AuAlZn (P4/mmm)

AuAlZn was modelled from AuAl2 (Fm-3m) by making a 2 + 2 superlattice of Al and Zn (001) planes.

Structure relaxed by r2SCAN in the program VASP. Relaxed separately: the machine-learned potential SevenNet-0 and optPBE-vdW (VASP).

Computing times, on virtual CPUs of a shared Intel Xeon server
Method | k-points | One run
r2SCAN (VASP) | 7×7×3 | 3.9 min on 2 CPUs
optPBE-vdW (VASP) | 7×7×3 | 2.6 min on 1 CPU
SevenNet-0 | n/a | under 1 s on 1 CPU
One run is the wall time to compute the 12-atom cell from scratch, at fixed geometry with those k-points, plus any analysis of its bands, orbitals and charges, which differs between methods.

optPBE-vdW is a nonlocal van der Waals functional whose exchange was fitted to molecular dimers. The density of states is a broadened average over interpolated bands, and can be 20% or more from the value at the Fermi level itself.

The crystal is tetragonal, P4/mmm (No. 123), with a = 4.282 Å, c = 11.854 Å. Its sites are Zn 4i (0, 1/2, 0.1243); Al 4i (0, 1/2, 0.3743); Au 2g (0, 0, 0.2544), 1c (1/2, 1/2, 0), 1d (1/2, 1/2, 1/2).

Method | Formation energy (eV/atom) | Volume per atom (Å³) | Bulk modulus (GPa) | Density of states within 0.4 eV of E_F (states/eV per atom)
r2SCAN | −0.316 | 18.11 | n/a | 0.32
SevenNet-0 | −0.308 | 18.77 | 80 | n/a
optPBE-vdW | −0.301 | 19.01 | n/a | 0.35

It has no band gap in r2SCAN.

At 0 K, SevenNet-0 finds no imaginary vibration in a supercell of 48 atoms.